Computed properties of Nb3Mo3PtAl (Pmm2)

The starting structure is that of Mo3Pt (Pm-3n), with 1/2 of the Mo replaced by Nb and 1/2 of the Pt replaced by Al in one ordered arrangement.

Quantum ESPRESSO relaxed the cell in PBEsol, with GBRV 1.5 ultrasoft PBEsol pseudopotentials, cutoffs of 50 Ry for the orbitals and 400 Ry for the density, and Gaussian smearing of 0.1 eV. A copy was also relaxed with the machine-learned potential PET-MAD-S 1.6.

Computing times, on virtual CPUs of a shared server
Method | k-points | One run
PBEsol (Quantum ESPRESSO) | 7×7×7 | 1.9 min on 8 CPUs
rSCAN (VASP) | 7×7×7 | not given
PET-MAD-S 1.6 | n/a | under 1 s on 1 CPU
One run is the wall time to compute the 8-atom cell from scratch, at fixed geometry with those k-points, plus any analysis of its bands, orbitals and charges, which differs between methods.

The density of states is a broadened average over interpolated bands, and can be 20% or more from the value at the Fermi level itself. The k-mesh alone can make changes of about 3% in the density of states, so its trend here is hardly resolved.

Formation energy (eV/atom): PBEsol gives −0.251, PET-MAD-S 1.6 gives −0.314
Volume per atom (Å³): PBEsol gives 15.91, PET-MAD-S 1.6 gives 16.30
Bulk modulus (GPa): PET-MAD-S 1.6 gives 188
Density of states at E_F (states/eV per atom): PBEsol gives 1.14

It has no band gap in PBEsol, and the states at the Fermi level are mainly Mo d and Nb d.

At 0 K, PET-MAD-S 1.6 finds no imaginary vibration in a supercell of 64 atoms.

The crystal is orthorhombic, Pmm2 (No. 25), with a = 5.030 Å, b = 5.050 Å, c = 5.012 Å. Its sites are Al 1a (0, 0, 0.002); Nb 1b (0, 1/2, 0.746), 2h (1/2, 0.249, 0.005); Mo 1b (0, 1/2, 0.245), 2e (0.249, 0, 0.498); Pt 1d (1/2, 1/2, 0.502).